Relaxed structures: CuInO2

In CuInO2, every In atom was replaced by Al or Ga. Each began in the structure of CuInO2, and the atoms and the lattice relaxed within its symmetry.

CuGaO2 (P63/mmc), held on the lattice of CuInO2, relaxed in PBEsol (Quantum ESPRESSO):
{"group": "P6_3/mmc", "cell": {"a": 3.298, "c": 11.513}, "sites": [["Cu", "2c", "1/3", "2/3", 0.25], ["Ga", "2a", 0, 0, 0], ["O", "4f", "1/3", "2/3", 0.0852]]}
